Relaxed structures: ScHf2B6

In ScHf2B6, every Sc atom was replaced by Ti, Y or Zr. Each began in the structure of ScHf2B6, and the atoms and the lattice relaxed within its symmetry.

ScHf2B6 (P6/mmm), relaxed in WC (GPAW):
{"group": "P6/mmm", "cell": {"a": 5.418, "c": 3.468}, "sites": [["B", "6k", 0, 0.3327, 0.5], ["Hf", "2c", "1/3", "2/3", 0], ["Sc", "1a", 0, 0, 0]]}

ScHf2B6 (P6/mmm), relaxed in r2SCAN+D3(BJ)-ATM (our DFT code):
{"group": "P6/mmm", "cell": {"a": 5.419, "c": 3.48}, "sites": [["B", "6k", 0, 0.3329, 0.5], ["Hf", "2c", "1/3", "2/3", 0], ["Sc", "1a", 0, 0, 0]]}

ScHf2B6 (P6/mmm), relaxed in r2SCAN-L (VASP):
{"group": "P6/mmm", "cell": {"a": 5.425, "c": 3.494}, "sites": [["B", "6k", 0, 0.3329, 0.5], ["Hf", "2c", "1/3", "2/3", 0], ["Sc", "1a", 0, 0, 0]]}

TiHf2B6 (P6/mmm), relaxed in WC (GPAW):
{"group": "P6/mmm", "cell": {"a": 5.361, "c": 3.395}, "sites": [["B", "6k", 0, 0.3294, 0.5], ["Hf", "2c", "1/3", "2/3", 0], ["Ti", "1a", 0, 0, 0]]}

TiHf2B6 (P6/mmm), relaxed in r2SCAN+D3(BJ)-ATM (our DFT code):
{"group": "P6/mmm", "cell": {"a": 5.357, "c": 3.403}, "sites": [["B", "6k", 0, 0.3295, 0.5], ["Hf", "2c", "1/3", "2/3", 0], ["Ti", "1a", 0, 0, 0]]}

TiHf2B6 (P6/mmm), relaxed in r2SCAN-L (VASP):
{"group": "P6/mmm", "cell": {"a": 5.363, "c": 3.426}, "sites": [["B", "6k", 0, 0.3295, 0.5], ["Hf", "2c", "1/3", "2/3", 0], ["Ti", "1a", 0, 0, 0]]}

YHf2B6 (P6/mmm), relaxed in WC (GPAW):
{"group": "P6/mmm", "cell": {"a": 5.505, "c": 3.568}, "sites": [["B", "6k", 0, 0.3379, 0.5], ["Hf", "2c", "1/3", "2/3", 0], ["Y", "1a", 0, 0, 0]]}

YHf2B6 (P6/mmm), relaxed in r2SCAN+D3(BJ)-ATM (our DFT code):
{"group": "P6/mmm", "cell": {"a": 5.513, "c": 3.586}, "sites": [["B", "6k", 0, 0.3383, 0.5], ["Hf", "2c", "1/3", "2/3", 0], ["Y", "1a", 0, 0, 0]]}

YHf2B6 (P6/mmm), relaxed in r2SCAN-L (VASP):
{"group": "P6/mmm", "cell": {"a": 5.517, "c": 3.596}, "sites": [["B", "6k", 0, 0.3383, 0.5], ["Hf", "2c", "1/3", "2/3", 0], ["Y", "1a", 0, 0, 0]]}

ZrHf2B6 (P6/mmm), relaxed in WC (GPAW):
{"group": "P6/mmm", "cell": {"a": 5.435, "c": 3.483}, "sites": [["B", "6k", 0, 0.3341, 0.5], ["Hf", "2c", "1/3", "2/3", 0], ["Zr", "1a", 0, 0, 0]]}

ZrHf2B6 (P6/mmm), relaxed in r2SCAN+D3(BJ)-ATM (our DFT code):
{"group": "P6/mmm", "cell": {"a": 5.436, "c": 3.498}, "sites": [["B", "6k", 0, 0.3345, 0.5], ["Hf", "2c", "1/3", "2/3", 0], ["Zr", "1a", 0, 0, 0]]}

ZrHf2B6 (P6/mmm), relaxed in r2SCAN-L (VASP):
{"group": "P6/mmm", "cell": {"a": 5.441, "c": 3.516}, "sites": [["B", "6k", 0, 0.3346, 0.5], ["Hf", "2c", "1/3", "2/3", 0], ["Zr", "1a", 0, 0, 0]]}

TiHf2B6 (P6/mmm), held on the lattice of ScHf2B6, relaxed in r2SCAN (our DFT code):
{"group": "P6/mmm", "cell": {"a": 5.432, "c": 3.49}, "sites": [["B", "6k", 0, 0.3298, 0.5], ["Hf", "2c", "1/3", "2/3", 0], ["Ti", "1a", 0, 0, 0]]}

TiHf2B6 (P6/mmm), held on the lattice of ScHf2B6, relaxed in PBEsol (our DFT code):
{"group": "P6/mmm", "cell": {"a": 5.413, "c": 3.454}, "sites": [["B", "6k", 0, 0.3298, 0.5], ["Hf", "2c", "1/3", "2/3", 0], ["Ti", "1a", 0, 0, 0]]}

TiHf2B6 (P6/mmm), held on the lattice of ScHf2B6, relaxed in WC (GPAW):
{"group": "P6/mmm", "cell": {"a": 5.418, "c": 3.468}, "sites": [["B", "6k", 0, 0.3297, 0.5], ["Hf", "2c", "1/3", "2/3", 0], ["Ti", "1a", 0, 0, 0]]}

TiHf2B6 (P6/mmm), held on the lattice of ScHf2B6, relaxed in r2SCAN+D3(BJ)-ATM (our DFT code):
{"group": "P6/mmm", "cell": {"a": 5.419, "c": 3.48}, "sites": [["B", "6k", 0, 0.3298, 0.5], ["Hf", "2c", "1/3", "2/3", 0], ["Ti", "1a", 0, 0, 0]]}

TiHf2B6 (P6/mmm), held on the lattice of ScHf2B6, relaxed in r2SCAN-L (VASP):
{"group": "P6/mmm", "cell": {"a": 5.425, "c": 3.494}, "sites": [["B", "6k", 0, 0.3298, 0.5], ["Hf", "2c", "1/3", "2/3", 0], ["Ti", "1a", 0, 0, 0]]}
